Trigonal Ti4S5Te3 from first principles

Ti4S5Te3 was built from Sn4S5Te3 (P3m1; itself made from SnS2 by substitution) by replacing Sn by Ti.

Structure relaxed by r2SCAN+D3(BJ) in the program VASP. Also run on that structure: the hybrid HSE06+D3(BJ) (VASP). Relaxed separately: rev-vdW-DF2 (VASP).

Computing times, on virtual CPUs of a shared Intel Xeon server
Method | k-points | One run
r2SCAN+D3(BJ) (VASP) | 10×10×2 | not given
r2SCAN+D3(BJ) (GPAW) | 10×10×2 | 17 min on 8 CPUs
rev-vdW-DF2 (VASP) | 10×10×2 | not given
MGGAC (VASP) | 10×10×2 | not given
HSE06+D3(BJ) (VASP) | 10×10×2 | not given
One run is the wall time to compute the 12-atom cell from scratch, at fixed geometry with those k-points, plus any analysis of its bands, orbitals and charges, which differs between methods. HSE06+D3(BJ) (VASP) takes its exact exchange from every second k-point along each axis.

The formation energy's elemental references include the S8 molecule. HSE06+D3(BJ) tends to make a metal's bands too wide and its moments too large, so a GGA is often nearer to measurement. The density of states is a broadened average over interpolated bands, and can be 20% or more from the value at the Fermi level itself.

Method | Formation energy (eV/atom) | Volume per atom (Å³) | Density of states within 0.4 eV of E_F (states/eV per atom)
r2SCAN+D3(BJ) | −1.264 | 22.28 | 0.45
HSE06+D3(BJ) | n/a | n/a | 0.29
rev-vdW-DF2 | −1.160 | 22.04 | 0.51

It has no band gap in r2SCAN+D3(BJ), and the states at the Fermi level are mainly Ti d. It has none in HSE06+D3(BJ) either.

The crystal is trigonal (P3m1). Its primitive cell in POSCAR format:
Ti4S5Te3
1.0
3.0513 0 -1.7617
-3.0513 0 -1.7617
0 24.8725 0
S Ti Te
5 4 3
Direct
0.6667 0.3333 0.383
0 0 0.2735
0.3333 0.6667 0.6121
0 0 0.5028
0 0 0.7325
0.3333 0.6667 0.329
0.6667 0.3333 0.0731
0.3333 0.6667 0.7824
0.6667 0.3333 0.5574
0.3333 0.6667 0.1461
0 0 0.9998
0.6667 0.3333 0.8584